Relaxed structures: CdSiP2

In CdSiP2, one Cd atom in 10 was replaced by Ge, Pd or Pt. All runs used one cell of 40 atoms, in which the atoms and the lattice relaxed.

Ge substituting for Cd in CdSiP2 (I-42d), 1 in 10, relaxed in HSE06:
{"group": "I-4", "cell": {"a": 12.796, "c": 10.401}, "sites": [["Cd", "2d", 0, 0.5, 0.75], ["Cd", "8g", 0.0992, 0.1989, 0.2472], ["Cd", "8g", 0.1013, 0.7016, 0.4998], ["Ge", "2a", 0, 0, 0], ["P", "8g", 0.0319, 0.36, 0.1247], ["P", "8g", 0.0404, 0.828, 0.8769], ["P", "8g", 0.0594, 0.8695, 0.3736], ["P", "8g", 0.0667, 0.3398, 0.625], ["P", "8g", 0.2312, 0.7578, 0.1261], ["Si", "2b", 0, 0, 0.5], ["Si", "2c", 0, 0.5, 0.25], ["Si", "8g", 0.1001, 0.2005, 0.751], ["Si", "8g", 0.1004, 0.6972, 0.0008]]}

Ge substituting for Cd in CdSiP2 (I-42d), 1 in 10, relaxed in PBEsol:
{"group": "I-4", "cell": {"a": 12.691, "c": 10.398}, "sites": [["Cd", "2d", 0, 0.5, 0.75], ["Cd", "8g", 0.0991, 0.8015, 0.2534], ["Cd", "8g", 0.1015, 0.298, 0.0001], ["Ge", "2b", 0, 0, 0.5], ["P", "8g", 0.0338, 0.6407, 0.3753], ["P", "8g", 0.0409, 0.1703, 0.6224], ["P", "8g", 0.0586, 0.132, 0.1265], ["P", "8g", 0.0649, 0.6596, 0.8748], ["P", "8g", 0.2327, 0.2434, 0.3737], ["Si", "2a", 0, 0, 0], ["Si", "2c", 0, 0.5, 0.25], ["Si", "8g", 0.1001, 0.7996, 0.7488], ["Si", "8g", 0.1004, 0.3032, 0.4991]]}

Ge substituting for Cd in CdSiP2 (I-42d), 1 in 10, relaxed in r2SCAN:
{"group": "I-4", "cell": {"a": 12.796, "c": 10.397}, "sites": [["Cd", "2d", 0, 0.5, 0.75], ["Cd", "8g", 0.0991, 0.199, 0.2472], ["Cd", "8g", 0.1011, 0.7015, 0.5002], ["Ge", "2a", 0, 0, 0], ["P", "8g", 0.032, 0.36, 0.1246], ["P", "8g", 0.0404, 0.8289, 0.8771], ["P", "8g", 0.0592, 0.8691, 0.3738], ["P", "8g", 0.0669, 0.3398, 0.6253], ["P", "8g", 0.2314, 0.7576, 0.1262], ["Si", "2b", 0, 0, 0.5], ["Si", "2c", 0, 0.5, 0.25], ["Si", "8g", 0.1002, 0.2002, 0.751], ["Si", "8g", 0.1004, 0.6975, 0.0008]]}

Ge substituting for Cd in CdSiP2 (I-42d), 1 in 10, relaxed in r2SCAN+rVV10:
{"group": "I-4", "cell": {"a": 12.767, "c": 10.343}, "sites": [["Cd", "2d", 0, 0.5, 0.75], ["Cd", "8g", 0.0991, 0.1988, 0.2467], ["Cd", "8g", 0.1013, 0.7017, 0.4999], ["Ge", "2a", 0, 0, 0], ["P", "8g", 0.0323, 0.36, 0.1246], ["P", "8g", 0.0405, 0.8289, 0.8776], ["P", "8g", 0.0591, 0.8691, 0.3735], ["P", "8g", 0.0664, 0.3398, 0.6253], ["P", "8g", 0.2316, 0.7573, 0.1262], ["Si", "2b", 0, 0, 0.5], ["Si", "2c", 0, 0.5, 0.25], ["Si", "8g", 0.1001, 0.2003, 0.7513], ["Si", "8g", 0.1005, 0.6971, 0.0007]]}

Pd substituting for Cd in CdSiP2 (I-42d), 1 in 10, relaxed in HSE06:
{"group": "I-4", "cell": {"a": 12.74, "c": 10.308}, "sites": [["Cd", "2d", 0, 0.5, 0.75], ["Cd", "8g", 0.098, 0.194, 0.2391], ["Cd", "8g", 0.0998, 0.7013, 0.4983], ["P", "8g", 0.0303, 0.3605, 0.1235], ["P", "8g", 0.0382, 0.8367, 0.897], ["P", "8g", 0.0591, 0.8695, 0.3718], ["P", "8g", 0.0668, 0.338, 0.63], ["P", "8g", 0.2344, 0.7547, 0.1286], ["Pd", "2a", 0, 0, 0], ["Si", "2b", 0, 0, 0.5], ["Si", "2c", 0, 0.5, 0.25], ["Si", "8g", 0.0993, 0.1976, 0.7587], ["Si", "8g", 0.1037, 0.6963, 0.0013]]}

Pd substituting for Cd in CdSiP2 (I-42d), 1 in 10, relaxed in PBEsol:
{"group": "I-4", "cell": {"a": 12.63, "c": 10.329}, "sites": [["Cd", "2d", 0, 0.5, 0.75], ["Cd", "8g", 0.098, 0.8061, 0.2602], ["Cd", "8g", 0.1001, 0.2987, 0.002], ["P", "8g", 0.0318, 0.6406, 0.3764], ["P", "8g", 0.0392, 0.1614, 0.6034], ["P", "8g", 0.0586, 0.1319, 0.1282], ["P", "8g", 0.0649, 0.6614, 0.8702], ["P", "8g", 0.236, 0.2459, 0.3714], ["Pd", "2b", 0, 0, 0.5], ["Si", "2a", 0, 0, 0], ["Si", "2c", 0, 0.5, 0.25], ["Si", "8g", 0.0989, 0.8023, 0.7413], ["Si", "8g", 0.1039, 0.3037, 0.4992]]}

Pd substituting for Cd in CdSiP2 (I-42d), 1 in 10, relaxed in r2SCAN:
{"group": "I-4", "cell": {"a": 12.74, "c": 10.317}, "sites": [["Cd", "2d", 0, 0.5, 0.75], ["Cd", "8g", 0.0981, 0.1942, 0.2399], ["Cd", "8g", 0.0998, 0.7011, 0.4983], ["P", "8g", 0.0305, 0.3603, 0.1237], ["P", "8g", 0.0384, 0.8372, 0.896], ["P", "8g", 0.0591, 0.8693, 0.3721], ["P", "8g", 0.0667, 0.3382, 0.6297], ["P", "8g", 0.2345, 0.7549, 0.1283], ["Pd", "2a", 0, 0, 0], ["Si", "2b", 0, 0, 0.5], ["Si", "2c", 0, 0.5, 0.25], ["Si", "8g", 0.0993, 0.1978, 0.7581], ["Si", "8g", 0.1034, 0.6967, 0.001]]}

Pd substituting for Cd in CdSiP2 (I-42d), 1 in 10, relaxed in r2SCAN+rVV10:
{"group": "I-4", "cell": {"a": 12.707, "c": 10.275}, "sites": [["Cd", "2d", 0, 0.5, 0.75], ["Cd", "8g", 0.0981, 0.194, 0.2395], ["Cd", "8g", 0.0999, 0.7012, 0.4981], ["P", "8g", 0.0307, 0.3601, 0.1236], ["P", "8g", 0.0385, 0.8372, 0.8964], ["P", "8g", 0.059, 0.8692, 0.3719], ["P", "8g", 0.0663, 0.3382, 0.6299], ["P", "8g", 0.2348, 0.7546, 0.1285], ["Pd", "2a", 0, 0, 0], ["Si", "2b", 0, 0, 0.5], ["Si", "2c", 0, 0.5, 0.25], ["Si", "8g", 0.0992, 0.1977, 0.7585], ["Si", "8g", 0.1036, 0.6964, 0.001]]}

Pt substituting for Cd in CdSiP2 (I-42d), 1 in 10, relaxed in HSE06:
{"group": "I-4", "cell": {"a": 12.728, "c": 10.315}, "sites": [["Cd", "2d", 0, 0.5, 0.75], ["Cd", "8g", 0.0982, 0.1943, 0.2392], ["Cd", "8g", 0.0995, 0.701, 0.4984], ["P", "8g", 0.0302, 0.3605, 0.1234], ["P", "8g", 0.0383, 0.8382, 0.8981], ["P", "8g", 0.0589, 0.8694, 0.3719], ["P", "8g", 0.0672, 0.3379, 0.6305], ["P", "8g", 0.2346, 0.7549, 0.1283], ["Pt", "2a", 0, 0, 0], ["Si", "2b", 0, 0, 0.5], ["Si", "2c", 0, 0.5, 0.25], ["Si", "8g", 0.0992, 0.1971, 0.759], ["Si", "8g", 0.1039, 0.6966, 0.0012]]}

Pt substituting for Cd in CdSiP2 (I-42d), 1 in 10, relaxed in PBEsol:
{"group": "I-4", "cell": {"a": 12.625, "c": 10.334}, "sites": [["Cd", "2d", 0, 0.5, 0.75], ["Cd", "8g", 0.0983, 0.8056, 0.2601], ["Cd", "8g", 0.0998, 0.2989, 0.002], ["P", "8g", 0.0316, 0.6405, 0.3766], ["P", "8g", 0.0395, 0.1604, 0.6026], ["P", "8g", 0.0583, 0.132, 0.1281], ["P", "8g", 0.0651, 0.6616, 0.8698], ["P", "8g", 0.2361, 0.2457, 0.3717], ["Pt", "2b", 0, 0, 0.5], ["Si", "2a", 0, 0, 0], ["Si", "2c", 0, 0.5, 0.25], ["Si", "8g", 0.0988, 0.8027, 0.7411], ["Si", "8g", 0.1041, 0.3037, 0.4993]]}

Pt substituting for Cd in CdSiP2 (I-42d), 1 in 10, relaxed in r2SCAN:
{"group": "I-4", "cell": {"a": 12.728, "c": 10.324}, "sites": [["Cd", "2d", 0, 0.5, 0.75], ["Cd", "8g", 0.0983, 0.1945, 0.2399], ["Cd", "8g", 0.0995, 0.7009, 0.4983], ["P", "8g", 0.0304, 0.3603, 0.1235], ["P", "8g", 0.0385, 0.8387, 0.8974], ["P", "8g", 0.0589, 0.8691, 0.3721], ["P", "8g", 0.067, 0.3381, 0.6303], ["P", "8g", 0.2346, 0.7551, 0.1281], ["Pt", "2a", 0, 0, 0], ["Si", "2b", 0, 0, 0.5], ["Si", "2c", 0, 0.5, 0.25], ["Si", "8g", 0.0993, 0.1973, 0.7585], ["Si", "8g", 0.1036, 0.6969, 0.001]]}

Pt substituting for Cd in CdSiP2 (I-42d), 1 in 10, relaxed in r2SCAN+rVV10:
{"group": "I-4", "cell": {"a": 12.696, "c": 10.282}, "sites": [["Cd", "2d", 0, 0.5, 0.75], ["Cd", "8g", 0.0983, 0.1944, 0.2396], ["Cd", "8g", 0.0996, 0.701, 0.4981], ["P", "8g", 0.0305, 0.3602, 0.1235], ["P", "8g", 0.0386, 0.8386, 0.8975], ["P", "8g", 0.0587, 0.869, 0.372], ["P", "8g", 0.0665, 0.338, 0.6304], ["P", "8g", 0.2349, 0.7548, 0.1282], ["Pt", "2a", 0, 0, 0], ["Si", "2b", 0, 0, 0.5], ["Si", "2c", 0, 0.5, 0.25], ["Si", "8g", 0.0992, 0.1972, 0.7588], ["Si", "8g", 0.1038, 0.6966, 0.0009]]}
